Computed properties of RbKSc2Sb2O (I4mm)

RbKSc2Sb2O was built from RbKSc2As2O (I4mm) by replacing As by Sb.

The geometry is from r2SCAN (VASP, 520 eV cutoff) under symmetry constraints. Single-point runs followed with the hybrid HSE06 (VASP). Values from PBEsol (GPAW) and the machine-learned potential SevenNet-l3i5 follow a separate relaxation.

Computing times, on virtual CPUs of a shared AMD EPYC server
Method | k-points | One run
r2SCAN (VASP) | 9×9×9 | not given
r2SCAN (GPAW) | 9×9×9 | 76 min on 8 CPUs
PBEsol (GPAW) | 9×9×9 | 20 min on 8 CPUs
revTPSS (VASP) | 9×9×9 | not given
HSE06 (VASP) | 8×8×8 | not given
SevenNet-l3i5 | n/a | under 1 s on 1 CPU
One run is the wall time to compute the 7-atom cell from scratch, at fixed geometry with those k-points, plus any analysis of its bands, orbitals and charges, which differs between methods. HSE06 (VASP) takes its exact exchange from every second k-point along each axis.

A machine-learned potential finds that this structure, once disturbed, distorts and gains at least 8 meV per atom. Spin-orbit coupling is left out of the properties listed below, though the crystal holds Sb. The density of states is a broadened average over interpolated bands, and can be 20% or more from the value at the Fermi level itself.

Method | Band gap (eV) | Formation energy (eV/atom) | Volume per atom (Å³) | Density of states at E_F (states/eV per atom)
r2SCAN | 0.09 | −1.552 | 27.36 | n/a
HSE06 | 0.53 | n/a | n/a | n/a
PBEsol | 0.00 | −1.386 | 26.33 | 0.05
SevenNet-l3i5 | n/a | −1.282 | 27.29 | n/a

The r2SCAN gap is so narrow that the bands may be crossed or inverted.

At 0 K, SevenNet-l3i5 finds it unstable, with imaginary vibration at the zone centre (down to 59i cm⁻¹).

data_RbKSc2Sb2O
_symmetry_space_group_name_H-M 'I4mm'
_symmetry_Int_Tables_number 107
_cell_length_a 4.521
_cell_length_b 4.521
_cell_length_c 18.738
_cell_angle_alpha 90
_cell_angle_beta 90
_cell_angle_gamma 90
loop_
_atom_site_label
_atom_site_fract_x
_atom_site_fract_y
_atom_site_fract_z
O1 0 0 0.8134
K1 0 0 0.6441
Sc1 0 0.5 0.3148
Sb1 0 0 0.4202
Sb2 0 0 0.2082
Rb1 0 0 0.0006